Relaxed structures: HfZrSe2Te2

In HfZrSe2Te2, every Zr atom was replaced by Nb, Mo, Sn or Ta. Each began in the structure of HfZrSe2Te2, and the atoms and the lattice relaxed within its symmetry.

HfZrSe2Te2 (P-3m1), relaxed in r2SCAN+rVV10 (our DFT code):
{"group": "P-3m1", "cell": {"a": 3.847, "c": 13.086}, "sites": [["Hf", "1b", 0, 0, 0.5], ["Se", "2d", "1/3", "2/3", 0.6161], ["Te", "2d", "1/3", "2/3", 0.1404], ["Zr", "1a", 0, 0, 0]]}

HfZrSe2Te2 (P-3m1), relaxed in optB88-vdW (VASP):
{"group": "P-3m1", "cell": {"a": 3.853, "c": 13.121}, "sites": [["Hf", "1b", 0, 0, 0.5], ["Se", "2d", "1/3", "2/3", 0.6174], ["Te", "2d", "1/3", "2/3", 0.1416], ["Zr", "1a", 0, 0, 0]]}

HfZrSe2Te2 (P-3m1), relaxed in SCAN+rVV10 (VASP):
{"group": "P-3m1", "cell": {"a": 3.831, "c": 13.167}, "sites": [["Hf", "1b", 0, 0, 0.5], ["Se", "2d", "1/3", "2/3", 0.6149], ["Te", "2d", "1/3", "2/3", 0.1403], ["Zr", "1a", 0, 0, 0]]}

HfNbSe2Te2 (P-3m1), relaxed in rVV10 (our DFT code):
{"group": "P-3m1", "cell": {"a": 3.762, "c": 13.13}, "sites": [["Hf", "1b", 0, 0, 0.5], ["Nb", "1a", 0, 0, 0], ["Se", "2d", "1/3", "2/3", 0.6224], ["Te", "2d", "1/3", "2/3", 0.1398]]}

HfNbSe2Te2 (P-3m1), relaxed in optB88-vdW (VASP):
{"group": "P-3m1", "cell": {"a": 3.731, "c": 13.14}, "sites": [["Hf", "1b", 0, 0, 0.5], ["Nb", "1a", 0, 0, 0], ["Se", "2d", "1/3", "2/3", 0.6215], ["Te", "2d", "1/3", "2/3", 0.1389]]}

HfNbSe2Te2 (P-3m1), relaxed in SCAN+rVV10 (VASP):
{"group": "P-3m1", "cell": {"a": 3.69, "c": 13.172}, "sites": [["Hf", "1b", 0, 0, 0.5], ["Nb", "1a", 0, 0, 0], ["Se", "2d", "1/3", "2/3", 0.6196], ["Te", "2d", "1/3", "2/3", 0.1375]]}

HfMoSe2Te2 (P-3m1), unstable to distortion according to a learned potential, relaxed in rVV10 (our DFT code):
{"group": "P-3m1", "cell": {"a": 3.7, "c": 13.123}, "sites": [["Hf", "1b", 0, 0, 0.5], ["Mo", "1a", 0, 0, 0], ["Se", "2d", "1/3", "2/3", 0.6246], ["Te", "2d", "1/3", "2/3", 0.137]]}

HfMoSe2Te2 (P-3m1), unstable to distortion according to a learned potential, relaxed in optB88-vdW (VASP):
{"group": "P-3m1", "cell": {"a": 3.668, "c": 13.15}, "sites": [["Hf", "1b", 0, 0, 0.5], ["Mo", "1a", 0, 0, 0], ["Se", "2d", "1/3", "2/3", 0.6236], ["Te", "2d", "1/3", "2/3", 0.1361]]}

HfMoSe2Te2 (P-3m1), unstable to distortion according to a learned potential, relaxed in SCAN+rVV10 (VASP):
{"group": "P-3m1", "cell": {"a": 3.617, "c": 13.177}, "sites": [["Hf", "1b", 0, 0, 0.5], ["Mo", "1a", 0, 0, 0], ["Se", "2d", "1/3", "2/3", 0.6221], ["Te", "2d", "1/3", "2/3", 0.1342]]}

HfSnSe2Te2 (P-3m1), relaxed in r2SCAN+rVV10 (our DFT code):
{"group": "P-3m1", "cell": {"a": 3.915, "c": 13.182}, "sites": [["Hf", "1b", 0, 0, 0.5], ["Se", "2d", "1/3", "2/3", 0.613], ["Sn", "1a", 0, 0, 0], ["Te", "2d", "1/3", "2/3", 0.138]]}

HfSnSe2Te2 (P-3m1), relaxed in rVV10 (our DFT code):
{"group": "P-3m1", "cell": {"a": 3.966, "c": 13.198}, "sites": [["Hf", "1b", 0, 0, 0.5], ["Se", "2d", "1/3", "2/3", 0.6148], ["Sn", "1a", 0, 0, 0], ["Te", "2d", "1/3", "2/3", 0.1429]]}

HfSnSe2Te2 (P-3m1), relaxed in optB88-vdW (VASP):
{"group": "P-3m1", "cell": {"a": 3.933, "c": 13.266}, "sites": [["Hf", "1b", 0, 0, 0.5], ["Se", "2d", "1/3", "2/3", 0.6134], ["Sn", "1a", 0, 0, 0], ["Te", "2d", "1/3", "2/3", 0.1411]]}

HfSnSe2Te2 (P-3m1), relaxed in SCAN+rVV10 (VASP):
{"group": "P-3m1", "cell": {"a": 3.901, "c": 13.234}, "sites": [["Hf", "1b", 0, 0, 0.5], ["Se", "2d", "1/3", "2/3", 0.612], ["Sn", "1a", 0, 0, 0], ["Te", "2d", "1/3", "2/3", 0.1385]]}

HfTaSe2Te2 (P-3m1), relaxed in rVV10 (our DFT code):
{"group": "P-3m1", "cell": {"a": 3.769, "c": 13.098}, "sites": [["Hf", "1b", 0, 0, 0.5], ["Se", "2d", "1/3", "2/3", 0.6225], ["Ta", "1a", 0, 0, 0], ["Te", "2d", "1/3", "2/3", 0.1389]]}

HfTaSe2Te2 (P-3m1), relaxed in optB88-vdW (VASP):
{"group": "P-3m1", "cell": {"a": 3.74, "c": 13.126}, "sites": [["Hf", "1b", 0, 0, 0.5], ["Se", "2d", "1/3", "2/3", 0.6214], ["Ta", "1a", 0, 0, 0], ["Te", "2d", "1/3", "2/3", 0.1379]]}

HfTaSe2Te2 (P-3m1), relaxed in SCAN+rVV10 (VASP):
{"group": "P-3m1", "cell": {"a": 3.695, "c": 13.16}, "sites": [["Hf", "1b", 0, 0, 0.5], ["Se", "2d", "1/3", "2/3", 0.6197], ["Ta", "1a", 0, 0, 0], ["Te", "2d", "1/3", "2/3", 0.1357]]}

HfMoSe2Te2 (P-3m1), held on the lattice of HfZrSe2Te2, relaxed in r2SCAN+rVV10 (our DFT code):
{"group": "P-3m1", "cell": {"a": 3.847, "c": 13.087}, "sites": [["Hf", "1b", 0, 0, 0.5], ["Mo", "1a", 0, 0, 0], ["Se", "2d", "1/3", "2/3", 0.6166], ["Te", "2d", "1/3", "2/3", 0.1282]]}

HfMoSe2Te2 (P-3m1), held on the lattice of HfZrSe2Te2, relaxed in rVV10 (our DFT code):
{"group": "P-3m1", "cell": {"a": 3.884, "c": 13.08}, "sites": [["Hf", "1b", 0, 0, 0.5], ["Mo", "1a", 0, 0, 0], ["Se", "2d", "1/3", "2/3", 0.6193], ["Te", "2d", "1/3", "2/3", 0.1312]]}

HfMoSe2Te2 (P-3m1), held on the lattice of HfZrSe2Te2, relaxed in optB88-vdW (VASP):
{"group": "P-3m1", "cell": {"a": 3.854, "c": 13.12}, "sites": [["Hf", "1b", 0, 0, 0.5], ["Mo", "1a", 0, 0, 0], ["Se", "2d", "1/3", "2/3", 0.618], ["Te", "2d", "1/3", "2/3", 0.13]]}

HfMoSe2Te2 (P-3m1), held on the lattice of HfZrSe2Te2, relaxed in SCAN+rVV10 (VASP):
{"group": "P-3m1", "cell": {"a": 3.832, "c": 13.169}, "sites": [["Hf", "1b", 0, 0, 0.5], ["Mo", "1a", 0, 0, 0], ["Se", "2d", "1/3", "2/3", 0.6153], ["Te", "2d", "1/3", "2/3", 0.1271]]}
